Relaxed structures: Ba2PtCu

Biaxial strain was applied to Ba2PtCu in the (0001) plane. Positive strain is tensile. The atoms and the rest of the lattice relaxed, so that the only stress is the imposed one.

Ba2PtCu (R3m), relaxed in PBEsol (GPAW):
{"group": "R3m", "cell": {"a": 4.455, "c": 24.586}, "sites": [["Ba", "3a", 0, 0, 0.0005], ["Ba", "3a", 0, 0, 0.838], ["Cu", "3a", 0, 0, 0.2525], ["Pt", "3a", 0, 0, 0.586]]}

Ba2PtCu (R3m), relaxed in HISS (our DFT code):
{"group": "R3m", "cell": {"a": 4.566, "c": 25.311}, "sites": [["Ba", "3a", 0, 0, 0.8409], ["Ba", "3a", 0, 0, 0.9976], ["Cu", "3a", 0, 0, 0.2525], ["Pt", "3a", 0, 0, 0.586]]}

Ba2PtCu (R3m), relaxed in optB88-vdW (CP2K):
{"group": "R3m", "cell": {"a": 4.546, "c": 24.632}, "sites": [["Ba", "3a", 0, 0, 0.0022], ["Ba", "3a", 0, 0, 0.8364], ["Cu", "3a", 0, 0, 0.2522], ["Pt", "3a", 0, 0, 0.5862]]}

Ba2PtCu (R3m), -0.75% biaxial strain in the (0001) plane, relaxed in r2SCAN (our DFT code):
{"group": "R3m", "cell": {"a": 4.463, "c": 25.425}, "sites": [["Ba", "3a", 0, 0, 0.8394], ["Ba", "3a", 0, 0, 0.9991], ["Cu", "3a", 0, 0, 0.2525], ["Pt", "3a", 0, 0, 0.586]]}

Ba2PtCu (R3m), -0.75% biaxial strain in the (0001) plane, relaxed in PBEsol (GPAW):
{"group": "R3m", "cell": {"a": 4.421, "c": 24.695}, "sites": [["Ba", "3a", 0, 0, 0.0009], ["Ba", "3a", 0, 0, 0.8376], ["Cu", "3a", 0, 0, 0.2525], ["Pt", "3a", 0, 0, 0.586]]}

Ba2PtCu (R3m), -0.75% biaxial strain in the (0001) plane, relaxed in LDA (our DFT code):
{"group": "R3m", "cell": {"a": 4.352, "c": 24.126}, "sites": [["Ba", "3a", 0, 0, 0.0013], ["Ba", "3a", 0, 0, 0.8372], ["Cu", "3a", 0, 0, 0.2525], ["Pt", "3a", 0, 0, 0.586]]}

Ba2PtCu (R3m), -0.75% biaxial strain in the (0001) plane, relaxed in r2SCAN+SOC (our DFT code):
{"group": "R3m", "cell": {"a": 4.453, "c": 25.463}, "sites": [["Ba", "3a", 0, 0, 0.0008], ["Ba", "3a", 0, 0, 0.1607], ["Cu", "3a", 0, 0, 0.7475], ["Pt", "3a", 0, 0, 0.414]]}

Ba2PtCu (R3m), -0.75% biaxial strain in the (0001) plane, relaxed in HISS (our DFT code):
{"group": "R3m", "cell": {"a": 4.532, "c": 25.357}, "sites": [["Ba", "3a", 0, 0, 0.002], ["Ba", "3a", 0, 0, 0.1596], ["Cu", "3a", 0, 0, 0.7475], ["Pt", "3a", 0, 0, 0.414]]}

Ba2PtCu (R3m), -0.75% biaxial strain in the (0001) plane, relaxed in HSE06 (our DFT code):
{"group": "R3m", "cell": {"a": 4.521, "c": 25.341}, "sites": [["Ba", "3a", 0, 0, 0.0019], ["Ba", "3a", 0, 0, 0.1597], ["Cu", "3a", 0, 0, 0.7475], ["Pt", "3a", 0, 0, 0.414]]}

Ba2PtCu (R3m), -0.75% biaxial strain in the (0001) plane, relaxed in optB88-vdW (CP2K):
{"group": "R3m", "cell": {"a": 4.512, "c": 24.78}, "sites": [["Ba", "3a", 0, 0, 0.1639], ["Ba", "3a", 0, 0, 0.9977], ["Cu", "3a", 0, 0, 0.7474], ["Pt", "3a", 0, 0, 0.414]]}

Ba2PtCu (R3m), -1.5% biaxial strain in the (0001) plane, relaxed in r2SCAN (our DFT code):
{"group": "R3m", "cell": {"a": 4.43, "c": 25.516}, "sites": [["Ba", "3a", 0, 0, 0.0005], ["Ba", "3a", 0, 0, 0.161], ["Cu", "3a", 0, 0, 0.7475], ["Pt", "3a", 0, 0, 0.414]]}

Ba2PtCu (R3m), -1.5% biaxial strain in the (0001) plane, relaxed in PBEsol (GPAW):
{"group": "R3m", "cell": {"a": 4.388, "c": 24.804}, "sites": [["Ba", "3a", 0, 0, 0.1628], ["Ba", "3a", 0, 0, 0.9987], ["Cu", "3a", 0, 0, 0.7475], ["Pt", "3a", 0, 0, 0.414]]}

Ba2PtCu (R3m), -1.5% biaxial strain in the (0001) plane, relaxed in LDA (our DFT code):
{"group": "R3m", "cell": {"a": 4.319, "c": 24.238}, "sites": [["Ba", "3a", 0, 0, 0.0017], ["Ba", "3a", 0, 0, 0.8367], ["Cu", "3a", 0, 0, 0.2525], ["Pt", "3a", 0, 0, 0.586]]}

Ba2PtCu (R3m), -1.5% biaxial strain in the (0001) plane, relaxed in r2SCAN+SOC (our DFT code):
{"group": "R3m", "cell": {"a": 4.42, "c": 25.555}, "sites": [["Ba", "3a", 0, 0, 0.0004], ["Ba", "3a", 0, 0, 0.1612], ["Cu", "3a", 0, 0, 0.7475], ["Pt", "3a", 0, 0, 0.414]]}

Ba2PtCu (R3m), -1.5% biaxial strain in the (0001) plane, relaxed in HISS (our DFT code):
{"group": "R3m", "cell": {"a": 4.497, "c": 25.416}, "sites": [["Ba", "3a", 0, 0, 0.84], ["Ba", "3a", 0, 0, 0.9985], ["Cu", "3a", 0, 0, 0.2525], ["Pt", "3a", 0, 0, 0.586]]}

Ba2PtCu (R3m), -1.5% biaxial strain in the (0001) plane, relaxed in HSE06 (our DFT code):
{"group": "R3m", "cell": {"a": 4.487, "c": 25.41}, "sites": [["Ba", "3a", 0, 0, 0.8399], ["Ba", "3a", 0, 0, 0.9986], ["Cu", "3a", 0, 0, 0.2525], ["Pt", "3a", 0, 0, 0.586]]}

Ba2PtCu (R3m), -1.5% biaxial strain in the (0001) plane, relaxed in optB88-vdW (CP2K):
{"group": "R3m", "cell": {"a": 4.477, "c": 24.889}, "sites": [["Ba", "3a", 0, 0, 0.1643], ["Ba", "3a", 0, 0, 0.9972], ["Cu", "3a", 0, 0, 0.7474], ["Pt", "3a", 0, 0, 0.414]]}

Ba2PtCu (R3m), -2.25% biaxial strain in the (0001) plane, relaxed in r2SCAN (our DFT code):
{"group": "R3m", "cell": {"a": 4.396, "c": 25.605}, "sites": [["Ba", "3a", 0, 0, 0.8385], ["Ba", "3a", 0, 0, 0], ["Cu", "3a", 0, 0, 0.2525], ["Pt", "3a", 0, 0, 0.586]]}

Ba2PtCu (R3m), -2.25% biaxial strain in the (0001) plane, relaxed in PBEsol (GPAW):
{"group": "R3m", "cell": {"a": 4.355, "c": 24.912}, "sites": [["Ba", "3a", 0, 0, 0.1633], ["Ba", "3a", 0, 0, 0.9982], ["Cu", "3a", 0, 0, 0.7475], ["Pt", "3a", 0, 0, 0.414]]}

Ba2PtCu (R3m), -2.25% biaxial strain in the (0001) plane, relaxed in LDA (our DFT code):
{"group": "R3m", "cell": {"a": 4.287, "c": 24.351}, "sites": [["Ba", "3a", 0, 0, 0.0022], ["Ba", "3a", 0, 0, 0.8362], ["Cu", "3a", 0, 0, 0.2526], ["Pt", "3a", 0, 0, 0.586]]}

Ba2PtCu (R3m), -2.25% biaxial strain in the (0001) plane, relaxed in r2SCAN+SOC (our DFT code):
{"group": "R3m", "cell": {"a": 4.386, "c": 25.648}, "sites": [["Ba", "3a", 0, 0, 0.0001], ["Ba", "3a", 0, 0, 0.8384], ["Cu", "3a", 0, 0, 0.2525], ["Pt", "3a", 0, 0, 0.586]]}

Ba2PtCu (R3m), -2.25% biaxial strain in the (0001) plane, relaxed in HISS (our DFT code):
{"group": "R3m", "cell": {"a": 4.463, "c": 25.486}, "sites": [["Ba", "3a", 0, 0, 0.0011], ["Ba", "3a", 0, 0, 0.1604], ["Cu", "3a", 0, 0, 0.7475], ["Pt", "3a", 0, 0, 0.414]]}

Ba2PtCu (R3m), -2.25% biaxial strain in the (0001) plane, relaxed in HSE06 (our DFT code):
{"group": "R3m", "cell": {"a": 4.452, "c": 25.492}, "sites": [["Ba", "3a", 0, 0, 0.8395], ["Ba", "3a", 0, 0, 0.999], ["Cu", "3a", 0, 0, 0.2525], ["Pt", "3a", 0, 0, 0.586]]}

Ba2PtCu (R3m), -2.25% biaxial strain in the (0001) plane, relaxed in optB88-vdW (CP2K):
{"group": "R3m", "cell": {"a": 4.443, "c": 25.014}, "sites": [["Ba", "3a", 0, 0, 0.1647], ["Ba", "3a", 0, 0, 0.9969], ["Cu", "3a", 0, 0, 0.7474], ["Pt", "3a", 0, 0, 0.4141]]}

Ba2PtCu (R3m), -2.25% biaxial strain in the (0001) plane, other dimensions held, relaxed in r2SCAN (our DFT code):
{"group": "R3m", "cell": {"a": 4.396, "c": 25.338}, "sites": [["Ba", "3a", 0, 0, 0.0006], ["Ba", "3a", 0, 0, 0.8379], ["Cu", "3a", 0, 0, 0.2525], ["Pt", "3a", 0, 0, 0.586]]}

Ba2PtCu (R3m), -2.25% biaxial strain in the (0001) plane, other dimensions held, relaxed in PBEsol (GPAW):
{"group": "R3m", "cell": {"a": 4.355, "c": 24.586}, "sites": [["Ba", "3a", 0, 0, 0.1641], ["Ba", "3a", 0, 0, 0.9974], ["Cu", "3a", 0, 0, 0.7475], ["Pt", "3a", 0, 0, 0.414]]}

Ba2PtCu (R3m), -2.25% biaxial strain in the (0001) plane, other dimensions held, relaxed in LDA (our DFT code):
{"group": "R3m", "cell": {"a": 4.287, "c": 24.013}, "sites": [["Ba", "3a", 0, 0, 0.0031], ["Ba", "3a", 0, 0, 0.8354], ["Cu", "3a", 0, 0, 0.2525], ["Pt", "3a", 0, 0, 0.586]]}

Ba2PtCu (R3m), -2.25% biaxial strain in the (0001) plane, other dimensions held, relaxed in r2SCAN+SOC (our DFT code):
{"group": "R3m", "cell": {"a": 4.386, "c": 25.37}, "sites": [["Ba", "3a", 0, 0, 0.0007], ["Ba", "3a", 0, 0, 0.8377], ["Cu", "3a", 0, 0, 0.2525], ["Pt", "3a", 0, 0, 0.586]]}

Ba2PtCu (R3m), -2.25% biaxial strain in the (0001) plane, other dimensions held, relaxed in HISS (our DFT code):
{"group": "R3m", "cell": {"a": 4.463, "c": 25.303}, "sites": [["Ba", "3a", 0, 0, 0.0007], ["Ba", "3a", 0, 0, 0.1609], ["Cu", "3a", 0, 0, 0.7475], ["Pt", "3a", 0, 0, 0.414]]}

Ba2PtCu (R3m), -2.25% biaxial strain in the (0001) plane, other dimensions held, relaxed in HSE06 (our DFT code):
{"group": "R3m", "cell": {"a": 4.452, "c": 25.28}, "sites": [["Ba", "3a", 0, 0, 0.839], ["Ba", "3a", 0, 0, 0.9995], ["Cu", "3a", 0, 0, 0.2525], ["Pt", "3a", 0, 0, 0.586]]}

Ba2PtCu (R3m), -2.25% biaxial strain in the (0001) plane, other dimensions held, relaxed in optB88-vdW (CP2K):
{"group": "R3m", "cell": {"a": 4.443, "c": 24.635}, "sites": [["Ba", "3a", 0, 0, 0.1655], ["Ba", "3a", 0, 0, 0.9959], ["Cu", "3a", 0, 0, 0.7478], ["Pt", "3a", 0, 0, 0.4138]]}
